Computed properties of Cr4MgGa (P4/nmm)

Cr4MgGa was derived from Cr2Al (I4/mmm) by making a 2 + 2 superlattice of Al and Ga (001) planes, then replacing Al by Mg.

Method
Our DFT code relaxed the cell in r2SCAN, with our DFT code's soft PAW datasets, plane waves to 500 eV, Gaussian smearing of 0.1 eV. That geometry also served for LDA+SOC (VASP). A copy was also relaxed with the machine-learned potential PET-OMat-S.

Computing times, on virtual CPUs of a shared AMD EPYC server
Method | k-points | One run
r2SCAN (our DFT code) | 11×11×2 | 3.7 min on 2 CPUs
LDA+SOC (VASP) | 11×11×2 | not given
r2SCAN+rVV10 (our DFT code) | 11×11×2 | 1.9 min on 2 CPUs
PET-OMat-S | n/a | under 1 s on 1 CPU
PBEsol+DMFT (w2dynamics) | 12×12×2 | not given
One run is the wall time to compute the 12-atom cell from scratch, at fixed geometry with those k-points, plus any analysis of its bands, orbitals and charges, which differs between methods. DMFT's k-points and times are for primitive cells, which can have fewer atoms, and one run covers its bands and all the iterations of its loop.

r2SCAN tends to overstate a metal's moments. The density of states is a broadened average over interpolated bands, and can be 20% or more from the value at the Fermi level itself. Bulk Cr4MgGa was computed with parallel spins. At its relaxed geometry under PBEsol, the lower of two antiparallel starts ends about 25 meV per magnetic atom lower, so the moment, gap and stability given are not the ground state's. That test may not hold for r2SCAN, which finds much larger moments.

Properties
Property | Method and value
Formation energy (eV/atom) | PET-OMat-S gives 0.158
Volume per atom (Å³) | PET-OMat-S gives 13.54
Bulk modulus (GPa) | PET-OMat-S gives 90
Density of states within 0.4 eV of E_F (states/eV per atom) | LDA+SOC gives 1.06

The hybrid HSE12s in our DFT code has no result, as its electronic state failed the program's own checks. The hybrid HSE06 in our DFT code has no result, as its electronic state failed the program's own checks. Dynamical mean-field theory (PBEsol+DMFT in w2dynamics; U = 4.5 eV and J = 0.7 eV on Cr d) describes the paramagnet at 600 K. Such results depend on U and J. The paramagnet is a metal whose quasiparticles are damped, so its mass enhancement is rough. It has a mass enhancement of 1.9 and unscreened d moments of up to 1.2 μB.

Stability
At 0 K, PBEsol in our DFT code finds no imaginary vibration at the zone centre. In r2SCAN it is unstable against its elements.

Structure
The crystal is tetragonal (P4/nmm). Its primitive cell in fractional coordinates:
a, b, c = 3.027, 3.027, 18.241 Å; α, β, γ = 90°, 90°, 90°
Ga 0 0 0.0131
Ga 0.5 0.5 0.2369
Mg 0 0 0.4968
Mg 0.5 0.5 0.7532
Cr 0 0 0.157
Cr 0 0 0.6519
Cr 0.5 0.5 0.3924
Cr 0.5 0.5 0.9266
Cr 0.5 0.5 0.093
Cr 0.5 0.5 0.5981
Cr 0 0 0.3234
Cr 0 0 0.8576